Relaxed structures: TiPdSi

The amount of Mn in TiPdSi was varied, by putting it in place of one Ti atom in cells of 24 and 12 atoms. In each cell the atoms and the lattice relaxed.

TiPdSi (Pnma), relaxed in HISS:
{"group": "Pnma", "cell": {"a": 6.303, "b": 3.734, "c": 7.359}, "sites": [["Pd", "4c", 0.1444, 0.25, 0.4374], ["Si", "4c", 0.2474, 0.75, 0.6264], ["Ti", "4c", 0.0282, 0.25, 0.8235]]}

Mn substituting for Ti in TiPdSi (Pnma), 12.5% Mn, spin-polarized, relaxed in r2SCAN:
24
Lattice="-6.3135 3.7751 0.0039 6.3135 3.7751 -0.0039 0.0047 -3.7751 -7.3948" pbc="T T T"
Pd -2.228 0.944 -6.931
Pd 4.097 0.944 -6.937
Si -4.693 0.944 -6.459
Si 1.631 0.944 -6.452
Ti -0.178 -0.944 -6.091
Ti -0.178 2.832 -6.091
Ti -3.341 2.84 -4.995
Ti 2.972 2.822 -4.999
Si -1.534 0.944 -4.626
Si 4.779 0.944 -4.637
Pd 0.902 0.944 -4.163
Pd 0.96 4.719 -4.135
Pd -0.933 -0.95 -3.23
Pd -0.933 2.837 -3.23
Si -4.773 2.845 -2.761
Si 1.541 2.818 -2.765
Mn -2.967 0.944 -2.433
Ti 3.338 0.944 -2.41
Ti 0.178 0.944 -1.306
Ti 0.193 4.719 -1.297
Si -1.62 2.835 -0.924
Si 4.694 2.827 -0.928
Pd -4.082 2.841 -0.467
Pd 2.231 2.821 -0.471

Mn substituting for Ti in TiPdSi (Pnma), 12.5% Mn, spin-polarized, relaxed in PBEsol:
24
Lattice="-6.2501 3.7519 0.0085 6.2501 3.7519 -0.0085 0.01 -3.7519 -7.349" pbc="T T T"
Pd -2.198 0.938 -6.884
Pd 4.056 0.938 -6.898
Si -4.648 0.938 -6.427
Si 1.611 0.938 -6.405
Ti -0.183 -0.932 -6.053
Ti -0.183 2.808 -6.053
Ti -3.303 2.821 -4.96
Ti 2.947 2.807 -4.968
Si -1.532 0.938 -4.566
Si 4.73 0.938 -4.612
Pd 0.907 0.938 -4.119
Pd 0.946 4.69 -4.122
Pd -0.908 -0.945 -3.215
Pd -0.908 2.821 -3.215
Si -4.689 2.8 -2.734
Si 1.562 2.828 -2.743
Mn -2.937 0.938 -2.431
Ti 3.316 0.938 -2.388
Ti 0.174 0.938 -1.317
Ti 0.19 4.69 -1.29
Si -1.619 2.803 -0.936
Si 4.631 2.825 -0.944
Pd -4.046 2.816 -0.45
Pd 2.204 2.811 -0.459

Mn substituting for Ti in TiPdSi (Pnma), 25% Mn, spin-polarized, relaxed in r2SCAN:
12
Lattice="0 -3.7812 0 -6.2945 0 0.0101 0.0119 0 -7.3974" pbc="T T T"
Pd -2.197 -2.836 -6.937
Si -4.655 -2.836 -6.444
Ti -0.163 -0.945 -6.094
Ti -3.325 -0.945 -4.999
Si -1.516 -2.836 -4.633
Pd -5.346 -2.836 -4.128
Pd -0.952 -0.945 -3.224
Si -4.78 -0.945 -2.751
Mn -2.971 -2.836 -2.432
Ti -6.105 -2.836 -1.285
Si -1.618 -0.945 -0.922
Pd -4.068 -0.945 -0.474

Mn substituting for Ti in TiPdSi (Pnma), 25% Mn, spin-polarized, relaxed in PBEsol:
12
Lattice="0 -3.7441 0 -6.2145 0 0.025 0.0294 0 -7.3446" pbc="T T T"
Pd -2.154 -2.808 -6.875
Si -4.593 -2.808 -6.386
Ti -0.17 -0.936 -6.06
Ti -3.271 -0.936 -4.935
Si -1.505 -2.808 -4.569
Pd -5.267 -2.808 -4.081
Pd -0.9 -0.936 -3.213
Si -4.626 -0.936 -2.705
Mn -2.915 -2.808 -2.421
Ti -6.039 -2.808 -1.28
Si -1.642 -0.936 -0.96
Pd -4.03 -0.936 -0.432
